Relaxed structures: Sn2Ge7Si

In Sn2Ge7Si, a fraction x of the Sn atoms was replaced by Pb. Every composition used one cell of 10 atoms with 2 of these sites, and the atoms and the lattice relaxed.

Sn2Ge7Si (Cm), relaxed in BEEF-vdW (VASP):
{"group": "Cm", "cell": {"a": 21.863, "b": 4.199, "c": 5.937, "beta": 105.73}, "sites": [["Ge", "2a", 0.0061, 0.5, 0.7659], ["Ge", "2a", 0.0071, 0, 0.0073], ["Ge", "2a", 0.1013, 0.5, 0.6051], ["Ge", "2a", 0.1026, 0, 0.3624], ["Ge", "2a", 0.1939, 0.5, 0.9681], ["Ge", "2a", 0.2908, 0, 0.5172], ["Ge", "2a", 0.4066, 0.5, 0.1325], ["Si", "2a", 0.1941, 0, 0.1967], ["Sn", "2a", 0.2961, 0.5, 0.7954], ["Sn", "2a", 0.4014, 0, 0.3994]]}

Sn2Ge7Si (Cm), relaxed in r2SCAN+SOC (our DFT code):
{"group": "Cm", "cell": {"a": 21.443, "b": 4.118, "c": 5.818, "beta": 105.7}, "sites": [["Ge", "2a", 0.0061, 0.5, 0.7671], ["Ge", "2a", 0.0069, 0, 0.0075], ["Ge", "2a", 0.101, 0.5, 0.6044], ["Ge", "2a", 0.1021, 0, 0.3623], ["Ge", "2a", 0.1937, 0.5, 0.9658], ["Ge", "2a", 0.2914, 0, 0.5179], ["Ge", "2a", 0.4066, 0.5, 0.1332], ["Si", "2a", 0.1942, 0, 0.1962], ["Sn", "2a", 0.2963, 0.5, 0.7954], ["Sn", "2a", 0.4018, 0, 0.4002]]}

Sn2Ge7Si (Cm), relaxed in HSE06 (our DFT code):
{"group": "Cm", "cell": {"a": 21.458, "b": 4.122, "c": 5.822, "beta": 105.71}, "sites": [["Ge", "2a", 0.006, 0.5, 0.7666], ["Ge", "2a", 0.0067, 0, 0.0072], ["Ge", "2a", 0.101, 0.5, 0.6043], ["Ge", "2a", 0.1021, 0, 0.362], ["Ge", "2a", 0.1939, 0.5, 0.9658], ["Ge", "2a", 0.2915, 0, 0.5187], ["Ge", "2a", 0.4064, 0.5, 0.1336], ["Si", "2a", 0.1943, 0, 0.1962], ["Sn", "2a", 0.2964, 0.5, 0.7955], ["Sn", "2a", 0.4017, 0, 0.4]]}

Sn2Ge7Si (Cm), relaxed in AM05 (SIESTA):
{"group": "Cm", "cell": {"a": 21.592, "b": 4.151, "c": 5.863, "beta": 105.72}, "sites": [["Ge", "2a", 0.0059, 0.5, 0.766], ["Ge", "2a", 0.0069, 0, 0.007], ["Ge", "2a", 0.1012, 0.5, 0.6042], ["Ge", "2a", 0.1023, 0, 0.362], ["Ge", "2a", 0.1939, 0.5, 0.9667], ["Ge", "2a", 0.2913, 0, 0.5186], ["Ge", "2a", 0.4064, 0.5, 0.1336], ["Si", "2a", 0.1943, 0, 0.1959], ["Sn", "2a", 0.2963, 0.5, 0.7959], ["Sn", "2a", 0.4015, 0, 0.4001]]}

SnPbGe7Si (Cm), relaxed in r2SCAN (our DFT code):
{"group": "Cm", "cell": {"a": 21.601, "b": 4.139, "c": 5.864, "beta": 105.72}, "sites": [["Ge", "2a", 0.0079, 0, 0.0087], ["Ge", "2a", 0.0091, 0.5, 0.7728], ["Ge", "2a", 0.102, 0, 0.3642], ["Ge", "2a", 0.1022, 0.5, 0.6055], ["Ge", "2a", 0.1938, 0.5, 0.9679], ["Ge", "2a", 0.2885, 0, 0.518], ["Ge", "2a", 0.4066, 0.5, 0.1212], ["Pb", "2a", 0.4018, 0, 0.4024], ["Si", "2a", 0.1929, 0, 0.195], ["Sn", "2a", 0.2953, 0.5, 0.7944]]}

SnPbGe7Si (Cm), relaxed in PBEsol (our DFT code):
{"group": "Cm", "cell": {"a": 21.567, "b": 4.131, "c": 5.864, "beta": 105.75}, "sites": [["Ge", "2a", 0.0082, 0, 0.0087], ["Ge", "2a", 0.0092, 0.5, 0.7726], ["Ge", "2a", 0.1021, 0, 0.3647], ["Ge", "2a", 0.1024, 0.5, 0.6049], ["Ge", "2a", 0.1937, 0.5, 0.9684], ["Ge", "2a", 0.2882, 0, 0.5174], ["Ge", "2a", 0.4066, 0.5, 0.1206], ["Pb", "2a", 0.4017, 0, 0.4036], ["Si", "2a", 0.1926, 0, 0.1939], ["Sn", "2a", 0.2952, 0.5, 0.7951]]}

SnPbGe7Si (Cm), relaxed in BEEF-vdW (VASP):
{"group": "Cm", "cell": {"a": 22.072, "b": 4.214, "c": 6.002, "beta": 105.75}, "sites": [["Ge", "2a", 0.0086, 0, 0.0084], ["Ge", "2a", 0.0094, 0.5, 0.7714], ["Ge", "2a", 0.1026, 0, 0.3645], ["Ge", "2a", 0.1029, 0.5, 0.6063], ["Ge", "2a", 0.1938, 0.5, 0.9706], ["Ge", "2a", 0.2873, 0, 0.5171], ["Ge", "2a", 0.4068, 0.5, 0.1183], ["Pb", "2a", 0.4012, 0, 0.403], ["Si", "2a", 0.1925, 0, 0.1953], ["Sn", "2a", 0.2949, 0.5, 0.795]]}

SnPbGe7Si (Cm), relaxed in r2SCAN+SOC (our DFT code):
{"group": "Cm", "cell": {"a": 21.586, "b": 4.138, "c": 5.859, "beta": 105.71}, "sites": [["Ge", "2a", 0.0078, 0, 0.0086], ["Ge", "2a", 0.0088, 0.5, 0.7723], ["Ge", "2a", 0.102, 0, 0.3641], ["Ge", "2a", 0.1021, 0.5, 0.6054], ["Ge", "2a", 0.1938, 0.5, 0.9677], ["Ge", "2a", 0.2888, 0, 0.5182], ["Ge", "2a", 0.4065, 0.5, 0.1221], ["Pb", "2a", 0.4018, 0, 0.4023], ["Si", "2a", 0.193, 0, 0.1951], ["Sn", "2a", 0.2954, 0.5, 0.7943]]}

SnPbGe7Si (Cm), relaxed in HSE06 (our DFT code):
{"group": "Cm", "cell": {"a": 21.6, "b": 4.143, "c": 5.861, "beta": 105.69}, "sites": [["Ge", "2a", 0.0077, 0, 0.0082], ["Ge", "2a", 0.0085, 0.5, 0.7716], ["Ge", "2a", 0.102, 0, 0.3637], ["Ge", "2a", 0.1021, 0.5, 0.6054], ["Ge", "2a", 0.194, 0.5, 0.9676], ["Ge", "2a", 0.289, 0, 0.5191], ["Ge", "2a", 0.4063, 0.5, 0.123], ["Pb", "2a", 0.4017, 0, 0.4016], ["Si", "2a", 0.1932, 0, 0.1953], ["Sn", "2a", 0.2955, 0.5, 0.7944]]}

SnPbGe7Si (Cm), relaxed in AM05 (SIESTA):
{"group": "Cm", "cell": {"a": 21.749, "b": 4.172, "c": 5.915, "beta": 105.75}, "sites": [["Ge", "2a", 0.0081, 0, 0.0083], ["Ge", "2a", 0.0089, 0.5, 0.7715], ["Ge", "2a", 0.1024, 0, 0.3642], ["Ge", "2a", 0.1025, 0.5, 0.6054], ["Ge", "2a", 0.1939, 0.5, 0.9688], ["Ge", "2a", 0.2883, 0, 0.5186], ["Ge", "2a", 0.4064, 0.5, 0.1214], ["Pb", "2a", 0.4014, 0, 0.4026], ["Si", "2a", 0.1929, 0, 0.1943], ["Sn", "2a", 0.2952, 0.5, 0.7948]]}

Pb2Ge7Si (Cm), relaxed in PBEsol (our DFT code):
{"group": "Cm", "cell": {"a": 21.752, "b": 4.138, "c": 5.922, "beta": 105.76}, "sites": [["Ge", "2a", 0.0093, 0.5, 0.7743], ["Ge", "2a", 0.01, 0, 0.0104], ["Ge", "2a", 0.1012, 0.5, 0.6035], ["Ge", "2a", 0.1023, 0, 0.3671], ["Ge", "2a", 0.1904, 0.5, 0.9677], ["Ge", "2a", 0.2881, 0, 0.5044], ["Ge", "2a", 0.4098, 0.5, 0.1256], ["Pb", "2a", 0.2953, 0.5, 0.7989], ["Pb", "2a", 0.4025, 0, 0.4054], ["Si", "2a", 0.1912, 0, 0.1928]]}

Pb2Ge7Si (Cm), relaxed in HSE06 (our DFT code):
{"group": "Cm", "cell": {"a": 21.748, "b": 4.163, "c": 5.904, "beta": 105.72}, "sites": [["Ge", "2a", 0.0086, 0.5, 0.7733], ["Ge", "2a", 0.009, 0, 0.0095], ["Ge", "2a", 0.1011, 0.5, 0.6042], ["Ge", "2a", 0.1022, 0, 0.3659], ["Ge", "2a", 0.1912, 0.5, 0.9676], ["Ge", "2a", 0.2889, 0, 0.5081], ["Ge", "2a", 0.409, 0.5, 0.1282], ["Pb", "2a", 0.2955, 0.5, 0.7965], ["Pb", "2a", 0.4025, 0, 0.4027], ["Si", "2a", 0.192, 0, 0.1941]]}
